Monoclinic Zr4Co4NiPd3 from first principles

Zr4Co4NiPd3 was derived from ZrCoNi (Imma) by replacing 75% of the Ni by Pd in an ordered pattern.

Method
The geometry is from r2SCAN (our DFT code, 500 eV cutoff) under symmetry constraints. Values from PBEsol (our DFT code) and the machine-learned potential SevenNet-0 follow a separate relaxation.

Computing times, on virtual CPUs of a shared AMD EPYC server
Method | k-points | One run
r2SCAN (our DFT code) | 7×7×5 | 2.9 min on 2 CPUs
PBEsol (our DFT code) | 7×7×5 | 3.2 min on 2 CPUs
r2SCAN+SOC (VASP) | 7×7×5 | not given
mBEEF (VASP) | 7×7×5 | not given
r2SCAN (our DFT code, second run) | 7×7×5 | 2.2 min on 2 CPUs
SevenNet-0 | n/a | under 1 s on 1 CPU
One run is the wall time to compute the 12-atom cell from scratch, at fixed geometry with those k-points, plus any analysis of its bands, orbitals and charges, which differs between methods.

r2SCAN tends to overstate a metal's moments. The density of states is a broadened average over interpolated bands, and can be 20% or more from the value at the Fermi level itself. The spins were started parallel, and another order may lie lower.

Structure
{"space_group": "P2/m (No. 10)", "abc_angstrom": [5.23, 4.874, 7.218], "angles": [90, 92.48, 90], "sites": [["Co", "4o", 0.2623, 0.2524, 0.2552], ["Pd", "1d", 0.5, 0, 0], ["Pd", "1f", 0, 0.5, 0.5], ["Ni", "1h", 0.5, 0.5, 0.5], ["Pd", "1a", 0, 0, 0], ["Zr", "2n", 0.7607, 0.5, 0.1176], ["Zr", "2m", 0.2641, 0, 0.6107]]}

Stability
At 0 K, r2SCAN finds it unstable, with imaginary vibration at the zone centre (down to 58i cm⁻¹).

Properties
Property | r2SCAN | PBEsol | SevenNet-0
Formation energy (eV/atom) | −0.330 | −0.395 | −0.406
Spin moment per atom (μB) | 0.33 | 0.07 | n/a
Volume per atom (Å³) | 15.32 | 14.59 | 15.17
Bulk modulus (GPa) | n/a | n/a | 165
Density of states within 0.4 eV of E_F (states/eV per atom) | 0.96 | 1.17 | n/a

It has no band gap in r2SCAN, and the states at the Fermi level are mainly Zr d and Co d.